Orthorhombic TiNiAl3 from first principles

This crystal was modelled from Cu2Al3 (I4/mmm; itself made from Al by substitution) by replacing Cu by Ti, then replacing 50% of the Ti by Ni in an ordered pattern.

Method
The geometry is from r2SCAN (VASP, 450 eV cutoff) under symmetry constraints. Values from PBEsol (VASP) and the machine-learned potential MACE-MPA-0 follow a separate relaxation.

Computing times, on virtual CPUs of a shared Intel Xeon server
Method | k-points | One run
r2SCAN (VASP) | 8×8×8 | not given
r2SCAN (GPAW) | 8×8×8 | 16 min on 8 CPUs
PBEsol (VASP) | 8×8×8 | not given
MS2 (VASP) | 8×8×8 | not given
MVS (VASP) | 8×8×8 | not given
MACE-MPA-0 | n/a | under 1 s on 1 CPU
PBEsol+DMFT (w2dynamics) | 8×8×8 | not given
One run is the wall time to compute the 10-atom cell from scratch, at fixed geometry with those k-points, plus any analysis of its bands, orbitals and charges, which differs between methods. DMFT's k-points and times are for primitive cells, which can have fewer atoms, and one run covers its bands and all the iterations of its loop.

The properties listed below are for a state with no moment on Ni. The density of states is a broadened average over interpolated bands, and can be 20% or more from the value at the Fermi level itself.

Structure
data_TiNiAl3
_symmetry_space_group_name_H-M 'Cmcm'
_symmetry_Int_Tables_number 63
_cell_length_a 4.117
_cell_length_b 17.506
_cell_length_c 3.993
_cell_angle_alpha 90
_cell_angle_beta 90
_cell_angle_gamma 90
loop_
_atom_site_label
_atom_site_fract_x
_atom_site_fract_y
_atom_site_fract_z
Al1 0 0.7493 0.25
Al2 0 0.56 0.25
Al3 0 0.0524 0.75
Ni1 0 0.3367 0.25
Ti1 0 0.1501 0.25

Stability
At 0 K, MACE-MPA-0 finds it unstable, with imaginary vibration in a supercell of 40 atoms (down to 40i cm⁻¹).

Properties
Property | r2SCAN | PBEsol | MACE-MPA-0
Formation energy (eV/atom) | −0.298 | −0.294 | −0.281
Volume per atom (Å³) | 14.39 | 14.34 | 14.71
Bulk modulus (GPa) | n/a | n/a | 123
Density of states within 0.4 eV of E_F (states/eV per atom) | 0.63 | 0.69 | n/a

It has no band gap in r2SCAN, and the states at the Fermi level are mainly Ti d and Ni d. The force field MEAM has no result, as it relaxes the crystal to another structure. Dynamical mean-field theory (PBEsol+DMFT in w2dynamics; U = 8.5 eV and J = 0.93 eV on Ni d; U = 3.7 eV and J = 0.57 eV on Ti d) describes the paramagnet at 600 K. Such results depend on U and J. The paramagnet is a Fermi liquid. It has a mass enhancement of 1.3 and no large unscreened d moment.